Relaxed structures: MgHfO3

In MgHfO3, every Hf atom was replaced by Ti, Zr or Sn. Each began in the structure of MgHfO3, and the atoms and the lattice relaxed within its symmetry.

MgSnO3 (P4mm), unstable to distortion according to a learned potential, relaxed in r2SCAN (VASP):
{"group": "P4mm", "cell": {"a": 3.726, "c": 4.919}, "sites": [["Mg", "1b", 0.5, 0.5, 0.7718], ["O", "1a", 0, 0, 0.5233], ["O", "2c", 0, 0.5, 0.9664], ["Sn", "1a", 0, 0, 0.1321]]}

MgSnO3 (P4mm), unstable to distortion according to a learned potential, relaxed in PBEsol (VASP):
{"group": "P4mm", "cell": {"a": 3.72, "c": 4.932}, "sites": [["Mg", "1b", 0.5, 0.5, 0.7687], ["O", "1a", 0, 0, 0.526], ["O", "2c", 0, 0.5, 0.9652], ["Sn", "1a", 0, 0, 0.135]]}

MgTiO3 (P4mm), held on the lattice of MgHfO3, relaxed in r2SCAN (VASP):
{"group": "P4mm", "cell": {"a": 3.962, "c": 4.309}, "sites": [["Mg", "1b", 0.5, 0.5, 0.8387], ["O", "1a", 0, 0, 0.4801], ["O", "2c", 0, 0.5, 0.9774], ["Ti", "1a", 0, 0, 0.0863]]}

MgTiO3 (P4mm), held on the lattice of MgHfO3, relaxed in PBEsol (VASP):
{"group": "P4mm", "cell": {"a": 3.959, "c": 4.285}, "sites": [["Mg", "1b", 0.5, 0.5, 0.8358], ["O", "1a", 0, 0, 0.4813], ["O", "2c", 0, 0.5, 0.9787], ["Ti", "1a", 0, 0, 0.0856]]}
